Relaxed structures: Ni15In4Sn

The amount of Ga in Ni15In4Sn was varied, by putting it in place of one In atom (site 2 of 2) in cells of 40 and 20 atoms. In each cell the atoms and the lattice relaxed.

Ni15In4Sn (P4/mmm), spin-polarized, relaxed in r2SCAN (doubtful):
{"group": "P4/mmm", "cell": {"a": 3.696, "c": 18.49}, "sites": [["In", "2h", 0.5, 0.5, 0.1998], ["In", "2h", 0.5, 0.5, 0.3999], ["Ni", "1a", 0, 0, 0], ["Ni", "2e", 0, 0.5, 0.5], ["Ni", "2g", 0, 0, 0.1991], ["Ni", "2g", 0, 0, 0.3998], ["Ni", "4i", 0, 0.5, 0.0992], ["Ni", "4i", 0, 0.5, 0.2998], ["Sn", "1c", 0.5, 0.5, 0]]}

Ni15In4Sn (P4/mmm), spin-polarized, relaxed in HSE06 (doubtful):
{"group": "P4/mmm", "cell": {"a": 3.728, "c": 18.61}, "sites": [["In", "2h", 0.5, 0.5, 0.2], ["In", "2h", 0.5, 0.5, 0.3999], ["Ni", "1a", 0, 0, 0], ["Ni", "2e", 0, 0.5, 0.5], ["Ni", "2g", 0, 0, 0.1992], ["Ni", "2g", 0, 0, 0.4002], ["Ni", "4i", 0, 0.5, 0.099], ["Ni", "4i", 0, 0.5, 0.2999], ["Sn", "1c", 0.5, 0.5, 0]]}

Ga substituting for In (site 2 of 2) in Ni15In4Sn (P4/mmm), 12.5% Ga, spin-polarized, relaxed in PBEsol:
{"group": "I4mm", "cell": {"a": 5.194, "c": 36.559}, "sites": [["Ga", "2a", 0, 0, 0.1999], ["In", "2a", 0, 0, 0.1005], ["In", "2a", 0, 0, 0.2996], ["In", "2a", 0, 0, 0.3992], ["In", "2a", 0, 0, 0.6026], ["In", "2a", 0, 0, 0.7], ["In", "2a", 0, 0, 0.7974], ["In", "2a", 0, 0, 0.8997], ["Ni", "4b", 0, 0.5, 0.0005], ["Ni", "4b", 0, 0.5, 0.1012], ["Ni", "4b", 0, 0.5, 0.2], ["Ni", "4b", 0, 0.5, 0.2985], ["Ni", "4b", 0, 0.5, 0.3999], ["Ni", "8c", 0.2427, 0.2427, 0.2477], ["Ni", "8c", 0.2428, 0.2428, 0.1523], ["Ni", "8c", 0.248, 0.248, 0.849], ["Ni", "8c", 0.2483, 0.2483, 0.5506], ["Ni", "8c", 0.25, 0.25, 0.4504], ["Sn", "2a", 0, 0, 0.0007], ["Sn", "2a", 0, 0, 0.5003]]}

Ga substituting for In (site 2 of 2) in Ni15In4Sn (P4/mmm), 12.5% Ga, spin-polarized, relaxed in r2SCAN (doubtful):
{"group": "I4mm", "cell": {"a": 5.213, "c": 36.727}, "sites": [["Ga", "2a", 0, 0, 0.1999], ["In", "2a", 0, 0, 0.1004], ["In", "2a", 0, 0, 0.2996], ["In", "2a", 0, 0, 0.3993], ["In", "2a", 0, 0, 0.6026], ["In", "2a", 0, 0, 0.6999], ["In", "2a", 0, 0, 0.7973], ["In", "2a", 0, 0, 0.8998], ["Ni", "4b", 0, 0.5, 0.0005], ["Ni", "4b", 0, 0.5, 0.1011], ["Ni", "4b", 0, 0.5, 0.1999], ["Ni", "4b", 0, 0.5, 0.2986], ["Ni", "4b", 0, 0.5, 0.3999], ["Ni", "8c", 0.2424, 0.2424, 0.1522], ["Ni", "8c", 0.2424, 0.2424, 0.2477], ["Ni", "8c", 0.2478, 0.2478, 0.8491], ["Ni", "8c", 0.248, 0.248, 0.5506], ["Ni", "8c", 0.25, 0.25, 0.9504], ["Sn", "2a", 0, 0, 0.0008], ["Sn", "2a", 0, 0, 0.5003]]}

Ga substituting for In (site 2 of 2) in Ni15In4Sn (P4/mmm), 25% Ga, spin-polarized, relaxed in PBEsol:
20
Lattice="3.6611 0 0 0 3.6611 0 0 0 18.1679" pbc="T T T"
Ni 0 0 0.036
Sn 1.831 1.831 0.037
Ni 1.831 0 1.875
Ni 0 1.831 1.875
Ni 0 0 3.728
In 1.831 1.831 3.745
Ni 1.831 0 5.613
Ni 0 1.831 5.613
Ni 0 0 7.266
Ga 1.831 1.831 7.264
Ni 1.831 0 8.919
Ni 0 1.831 8.919
Ni 0 0 10.793
In 1.831 1.831 10.791
Ni 1.831 0 12.647
Ni 0 1.831 12.647
Ni 0 0 14.515
In 1.831 1.831 14.497
Ni 1.831 0 16.366
Ni 0 1.831 16.366

Ga substituting for In (site 2 of 2) in Ni15In4Sn (P4/mmm), 25% Ga, spin-polarized, relaxed in r2SCAN (doubtful):
20
Lattice="3.6744 0 0 0 3.6744 0 0 0 18.2438" pbc="T T T"
Ni 0 0 0.036
Sn 1.837 1.837 0.039
Ni 1.837 0 1.883
Ni 0 1.837 1.883
Ni 0 0 3.742
In 1.837 1.837 3.76
Ni 1.837 0 5.638
Ni 0 1.837 5.638
Ni 0 0 7.294
Ga 1.837 1.837 7.294
Ni 1.837 0 8.952
Ni 0 1.837 8.952
Ni 0 0 10.841
In 1.837 1.837 10.832
Ni 1.837 0 12.701
Ni 0 1.837 12.701
Ni 0 0 14.576
In 1.837 1.837 14.561
Ni 1.837 0 16.435
Ni 0 1.837 16.435

Ga substituting for In (site 2 of 2) in Ni15In4Sn (P4/mmm), 25% Ga, spin-polarized, relaxed in HSE06 (doubtful):
20
Lattice="3.7119 0 0 0 3.7119 0 0 0 18.3041" pbc="T T T"
Ni 0 0 0.049
Sn 1.856 1.856 0.042
Ni 1.856 0 1.9
Ni 0 1.856 1.9
Ni 0 0 3.773
In 1.856 1.856 3.788
Ni 1.856 0 5.656
Ni 0 1.856 5.656
Ni 0 0 7.321
Ga 1.856 1.856 7.319
Ni 1.856 0 8.979
Ni 0 1.856 8.979
Ni 0 0 10.846
In 1.856 1.856 10.857
Ni 1.856 0 12.73
Ni 0 1.856 12.73
Ni 0 0 14.619
In 1.856 1.856 14.603
Ni 1.856 0 16.495
Ni 0 1.856 16.495
